Relaxed structures: Na2ThP2

In Na2ThP2, one P atom in 18 was replaced by Si or As. All runs used one cell of 45 atoms, in which the atoms and the lattice relaxed.

Na2ThP2 (P-3m1), relaxed in r2SCAN+rVV10:
{"group": "P-3m1", "cell": {"a": 4.373, "c": 7.341}, "sites": [["Na", "2d", "1/3", "2/3", 0.3799], ["P", "2d", "1/3", "2/3", 0.7937], ["Th", "1a", 0, 0, 0]]}

Si substituting for P in Na2ThP2 (P-3m1), 1 in 18, spin-polarized, relaxed in r2SCAN:
{"group": "R3m", "cell": {"a": 13.176, "c": 22.218}, "sites": [["Na", "3a", 0, 0, 0.0136], ["Na", "3a", 0, 0, 0.3473], ["Na", "3a", 0, 0, 0.6826], ["Na", "9b", 0.22, 0.44, 0.7613], ["Na", "9b", 0.222, 0.4441, 0.4298], ["Na", "9b", 0.2221, 0.4443, 0.0961], ["Na", "18c", 0.0004, 0.3342, 0.6818], ["P", "3a", 0, 0, 0.4872], ["P", "3a", 0, 0, 0.8205], ["P", "9b", 0.2217, 0.4434, 0.9576], ["P", "9b", 0.2218, 0.1109, 0.6245], ["P", "9b", 0.2218, 0.4436, 0.6232], ["P", "18c", 0.0002, 0.3339, 0.1541], ["Si", "3a", 0, 0, 0.1533], ["Th", "9b", 0.1088, 0.5544, 0.8902], ["Th", "9b", 0.1107, 0.5554, 0.2218], ["Th", "9b", 0.111, 0.5555, 0.5555]]}

Si substituting for P in Na2ThP2 (P-3m1), 1 in 18, spin-polarized, relaxed in PBEsol:
{"group": "R3m", "cell": {"a": 13.084, "c": 22.013}, "sites": [["Na", "3a", 0, 0, 0.0134], ["Na", "3a", 0, 0, 0.3465], ["Na", "3a", 0, 0, 0.6822], ["Na", "9b", 0.2202, 0.4405, 0.7622], ["Na", "9b", 0.2219, 0.4439, 0.4304], ["Na", "9b", 0.2222, 0.4443, 0.0966], ["Na", "18c", 0.0004, 0.3327, 0.0145], ["P", "3a", 0, 0, 0.4885], ["P", "3a", 0, 0, 0.8217], ["P", "9b", 0.2215, 0.1108, 0.6233], ["P", "9b", 0.2217, 0.4434, 0.956], ["P", "9b", 0.2219, 0.4437, 0.6219], ["P", "18c", 0.0003, 0.333, 0.4887], ["Si", "3a", 0, 0, 0.155], ["Th", "9b", 0.1085, 0.5543, 0.8902], ["Th", "9b", 0.1108, 0.5554, 0.2219], ["Th", "9b", 0.111, 0.5555, 0.5555]]}

Si substituting for P in Na2ThP2 (P-3m1), 1 in 18, spin-polarized, relaxed in r2SCAN+rVV10:
{"group": "R3m", "cell": {"a": 13.136, "c": 22.11}, "sites": [["Na", "3a", 0, 0, 0.0137], ["Na", "3a", 0, 0, 0.3478], ["Na", "3a", 0, 0, 0.683], ["Na", "9b", 0.22, 0.44, 0.761], ["Na", "9b", 0.222, 0.4441, 0.4295], ["Na", "9b", 0.2221, 0.4442, 0.0957], ["Na", "18c", 0.0004, 0.3329, 0.0155], ["P", "3a", 0, 0, 0.4869], ["P", "3a", 0, 0, 0.8202], ["P", "9b", 0.2217, 0.4434, 0.9578], ["P", "9b", 0.2217, 0.1108, 0.6248], ["P", "9b", 0.2218, 0.4436, 0.6234], ["P", "18c", 0.0003, 0.333, 0.4871], ["Si", "3a", 0, 0, 0.1531], ["Th", "9b", 0.1087, 0.5544, 0.8903], ["Th", "9b", 0.1108, 0.5554, 0.2218], ["Th", "9b", 0.1109, 0.5555, 0.5555]]}

As substituting for P in Na2ThP2 (P-3m1), 1 in 18, relaxed in r2SCAN:
{"group": "R3m", "cell": {"a": 13.174, "c": 22.18}, "sites": [["As", "3a", 0, 0, 0.151], ["Na", "3a", 0, 0, 0.0142], ["Na", "3a", 0, 0, 0.3481], ["Na", "3a", 0, 0, 0.6821], ["Na", "9b", 0.2204, 0.4408, 0.7619], ["Na", "9b", 0.222, 0.111, 0.4295], ["Na", "9b", 0.2222, 0.4443, 0.4297], ["Na", "18c", 0.0005, 0.3336, 0.015], ["P", "3a", 0, 0, 0.4873], ["P", "3a", 0, 0, 0.8206], ["P", "9b", 0.2219, 0.1109, 0.6244], ["P", "9b", 0.2221, 0.4441, 0.6238], ["P", "9b", 0.2221, 0.1111, 0.2906], ["P", "18c", 0.0002, 0.3339, 0.1541], ["Th", "9b", 0.109, 0.5545, 0.8894], ["Th", "9b", 0.1111, 0.5556, 0.2224], ["Th", "9b", 0.1111, 0.5556, 0.5557]]}

As substituting for P in Na2ThP2 (P-3m1), 1 in 18, relaxed in PBEsol:
{"group": "R3m", "cell": {"a": 13.082, "c": 21.98}, "sites": [["As", "3a", 0, 0, 0.1521], ["Na", "3a", 0, 0, 0.0137], ["Na", "3a", 0, 0, 0.3475], ["Na", "3a", 0, 0, 0.6816], ["Na", "9b", 0.2202, 0.4405, 0.7624], ["Na", "9b", 0.222, 0.111, 0.4301], ["Na", "9b", 0.2222, 0.4443, 0.4302], ["Na", "18c", 0.0006, 0.3336, 0.0145], ["P", "3a", 0, 0, 0.4887], ["P", "3a", 0, 0, 0.8219], ["P", "9b", 0.2218, 0.1109, 0.6232], ["P", "9b", 0.2221, 0.111, 0.2892], ["P", "9b", 0.2221, 0.4441, 0.6225], ["P", "18c", 0.0001, 0.3339, 0.1554], ["Th", "9b", 0.1089, 0.5544, 0.8894], ["Th", "9b", 0.1111, 0.2222, 0.5558], ["Th", "9b", 0.1111, 0.2222, 0.889]]}

As substituting for P in Na2ThP2 (P-3m1), 1 in 18, relaxed in r2SCAN+rVV10:
{"group": "R3m", "cell": {"a": 13.137, "c": 22.052}, "sites": [["As", "3a", 0, 0, 0.1508], ["Na", "3a", 0, 0, 0.0144], ["Na", "3a", 0, 0, 0.3486], ["Na", "3a", 0, 0, 0.6825], ["Na", "9b", 0.2205, 0.4409, 0.7615], ["Na", "9b", 0.222, 0.111, 0.4291], ["Na", "9b", 0.2222, 0.4443, 0.4293], ["Na", "18c", 0.0005, 0.3335, 0.0155], ["P", "3a", 0, 0, 0.487], ["P", "3a", 0, 0, 0.8203], ["P", "9b", 0.2218, 0.1109, 0.6247], ["P", "9b", 0.222, 0.4441, 0.624], ["P", "9b", 0.2221, 0.1111, 0.2909], ["P", "18c", 0.0002, 0.3339, 0.1538], ["Th", "9b", 0.109, 0.5545, 0.8895], ["Th", "9b", 0.1111, 0.5555, 0.5556], ["Th", "9b", 0.1111, 0.2222, 0.5557]]}
